Trigonal Al2B4N5Sb from first principles

This crystal was built from Al2B4N5P (P3m1; itself made from BN by substitution) by replacing P by Sb.

Structure relaxed by PBE+D3(BJ) in the program VASP.

Computing times, on virtual CPUs of a shared server
Method | k-points | One run
PBE+D3(BJ) (VASP) | 13×13×2 | 3.8 min on 1 CPU
One run is the wall time to compute the 12-atom cell from scratch, at fixed geometry with those k-points, plus any analysis of its bands, orbitals and charges, which differs between methods.

A machine-learned potential finds that this structure, once disturbed, distorts and gains at least 402 meV per atom. The density of states is a broadened average over interpolated bands, and can be 20% or more from the value at the Fermi level itself.

data_Al2B4N5Sb
_symmetry_space_group_name_H-M 'P3m1'
_symmetry_Int_Tables_number 156
_cell_length_a 2.711
_cell_length_b 2.711
_cell_length_c 18.707
_cell_angle_alpha 90
_cell_angle_beta 90
_cell_angle_gamma 120
loop_
_atom_site_label
_atom_site_fract_x
_atom_site_fract_y
_atom_site_fract_z
B1 0 0 0.1004
B2 0 0 0.5616
B3 0 0 0.0089
B4 0 0 0.7316
N1 0.6667 0.3333 0.1325
N2 0.3333 0.6667 0.2724
N3 0.6667 0.3333 0.4097
N4 0.3333 0.6667 0.5639
N5 0.6667 0.3333 0.7333
Al1 0 0 0.2218
Al2 0 0 0.3571
Sb1 0.3333 0.6667 0.9068

Property | PBE+D3(BJ)
Formation energy (eV/atom) | −0.155
Volume per atom (Å³) | 9.92
Density of states within 0.4 eV of E_F (states/eV per atom) | 0.21

It has no band gap in PBE+D3(BJ).